Relaxed structures: Ti4WCu3

Biaxial strain was applied to Ti4WCu3 in the (100) plane. Positive strain is tensile. The atoms and the rest of the lattice relaxed, so that the only stress is the imposed one.

Ti4WCu3 (P4/mmm), -1.5% biaxial strain in the (100) plane, spin-polarized, relaxed in r2SCAN (VASP):
{"group": "Pmmm", "cell": {"a": 3.084, "b": 3.19, "c": 11.959}, "sites": [["Cu", "1h", 0.5, 0.5, 0.5], ["Cu", "2t", 0.5, 0.5, 0.2518], ["Ti", "2q", 0, 0, 0.1267], ["Ti", "2q", 0, 0, 0.3785], ["W", "1f", 0.5, 0.5, 0]]}

Ti4WCu3 (P4/mmm), -1.5% biaxial strain in the (100) plane, spin-polarized, relaxed in PBEsol (GPAW):
{"group": "Pmmm", "cell": {"a": 3.067, "b": 3.176, "c": 11.798}, "sites": [["Cu", "1h", 0.5, 0.5, 0.5], ["Cu", "2t", 0.5, 0.5, 0.2538], ["Ti", "2q", 0, 0, 0.1265], ["Ti", "2q", 0, 0, 0.378], ["W", "1f", 0.5, 0.5, 0]]}

Ti4WCu3 (P4/mmm), -3% biaxial strain in the (100) plane, spin-polarized, relaxed in r2SCAN (VASP):
{"group": "Pmmm", "cell": {"a": 3.037, "b": 3.26, "c": 11.777}, "sites": [["Cu", "1h", 0.5, 0.5, 0.5], ["Cu", "2t", 0.5, 0.5, 0.2536], ["Ti", "2q", 0, 0, 0.128], ["Ti", "2q", 0, 0, 0.3792], ["W", "1f", 0.5, 0.5, 0]]}

Ti4WCu3 (P4/mmm), -3% biaxial strain in the (100) plane, spin-polarized, relaxed in PBEsol (GPAW):
{"group": "Pmmm", "cell": {"a": 3.02, "b": 3.248, "c": 11.618}, "sites": [["Cu", "1h", 0.5, 0.5, 0.5], ["Cu", "2t", 0.5, 0.5, 0.2552], ["Ti", "2q", 0, 0, 0.1279], ["Ti", "2q", 0, 0, 0.3787], ["W", "1f", 0.5, 0.5, 0]]}

Ti4WCu3 (P4/mmm), -4.5% biaxial strain in the (100) plane, spin-polarized, relaxed in r2SCAN (VASP):
{"group": "Pmmm", "cell": {"a": 2.99, "b": 3.343, "c": 11.595}, "sites": [["Cu", "1h", 0.5, 0.5, 0.5], ["Cu", "2t", 0.5, 0.5, 0.2552], ["Ti", "2q", 0, 0, 0.1298], ["Ti", "2q", 0, 0, 0.3801], ["W", "1f", 0.5, 0.5, 0]]}

Ti4WCu3 (P4/mmm), -4.5% biaxial strain in the (100) plane, spin-polarized, relaxed in PBEsol (GPAW):
{"group": "Pmmm", "cell": {"a": 2.974, "b": 3.334, "c": 11.439}, "sites": [["Cu", "1h", 0.5, 0.5, 0.5], ["Cu", "2t", 0.5, 0.5, 0.2571], ["Ti", "2q", 0, 0, 0.1296], ["Ti", "2q", 0, 0, 0.3801], ["W", "1f", 0.5, 0.5, 0]]}

Ti4WCu3 (P4/mmm), -4.5% biaxial strain in the (100) plane, other dimensions held, spin-polarized, relaxed in r2SCAN (VASP):
{"group": "Pmmm", "cell": {"a": 2.99, "b": 3.131, "c": 11.595}, "sites": [["Cu", "1h", 0.5, 0.5, 0.5], ["Cu", "2t", 0.5, 0.5, 0.2539], ["Ti", "2q", 0, 0, 0.1294], ["Ti", "2q", 0, 0, 0.3789], ["W", "1f", 0.5, 0.5, 0]]}

Ti4WCu3 (P4/mmm), -4.5% biaxial strain in the (100) plane, other dimensions held, spin-polarized, relaxed in PBEsol (GPAW):
{"group": "Pmmm", "cell": {"a": 2.974, "b": 3.114, "c": 11.439}, "sites": [["Cu", "1h", 0.5, 0.5, 0.5], ["Cu", "2t", 0.5, 0.5, 0.2552], ["Ti", "2q", 0, 0, 0.1292], ["Ti", "2q", 0, 0, 0.3785], ["W", "1f", 0.5, 0.5, 0]]}
